Relaxed structures: IrPt4Ag3

Biaxial strain was applied to IrPt4Ag3 in the (0001) plane. Positive strain is tensile. The atoms and the rest of the lattice relaxed, so that the only stress is the imposed one.

IrPt4Ag3 (P3m1), +0.5% biaxial strain in the (0001) plane, spin-polarized, relaxed in PBEsol (VASP):
{"group": "P3m1", "cell": {"a": 2.77, "c": 18.666}, "sites": [["Ag", "1b", "1/3", "2/3", 0.8113], ["Ag", "1c", "2/3", "1/3", 0.6826], ["Ag", "1c", "2/3", "1/3", 0.9399], ["Ir", "1b", "1/3", "2/3", 0.5559], ["Pt", "1b", "1/3", "2/3", 0.0663], ["Pt", "1b", "1/3", "2/3", 0.3147], ["Pt", "1c", "2/3", "1/3", 0.191], ["Pt", "1c", "2/3", "1/3", 0.4382]]}

IrPt4Ag3 (P3m1), +1% biaxial strain in the (0001) plane, spin-polarized, relaxed in PBEsol (VASP):
{"group": "P3m1", "cell": {"a": 2.783, "c": 18.578}, "sites": [["Ag", "1b", "1/3", "2/3", 0.8113], ["Ag", "1c", "2/3", "1/3", 0.6825], ["Ag", "1c", "2/3", "1/3", 0.94], ["Ir", "1b", "1/3", "2/3", 0.5556], ["Pt", "1b", "1/3", "2/3", 0.0666], ["Pt", "1b", "1/3", "2/3", 0.3147], ["Pt", "1c", "2/3", "1/3", 0.1911], ["Pt", "1c", "2/3", "1/3", 0.4381]]}

IrPt4Ag3 (P3m1), +1.5% biaxial strain in the (0001) plane, spin-polarized, relaxed in PBEsol (VASP):
{"group": "P3m1", "cell": {"a": 2.797, "c": 18.489}, "sites": [["Ag", "1b", "1/3", "2/3", 0.8114], ["Ag", "1c", "2/3", "1/3", 0.6823], ["Ag", "1c", "2/3", "1/3", 0.9402], ["Ir", "1b", "1/3", "2/3", 0.5554], ["Pt", "1b", "1/3", "2/3", 0.0668], ["Pt", "1b", "1/3", "2/3", 0.3147], ["Pt", "1c", "2/3", "1/3", 0.1912], ["Pt", "1c", "2/3", "1/3", 0.438]]}

IrPt4Ag3 (P3m1), +1.5% biaxial strain in the (0001) plane, other dimensions held, spin-polarized, relaxed in PBEsol (VASP):
{"group": "P3m1", "cell": {"a": 2.797, "c": 18.754}, "sites": [["Ag", "1b", "1/3", "2/3", 0.8113], ["Ag", "1c", "2/3", "1/3", 0.6814], ["Ag", "1c", "2/3", "1/3", 0.941], ["Ir", "1b", "1/3", "2/3", 0.5545], ["Pt", "1b", "1/3", "2/3", 0.0676], ["Pt", "1b", "1/3", "2/3", 0.3148], ["Pt", "1c", "2/3", "1/3", 0.1917], ["Pt", "1c", "2/3", "1/3", 0.4378]]}
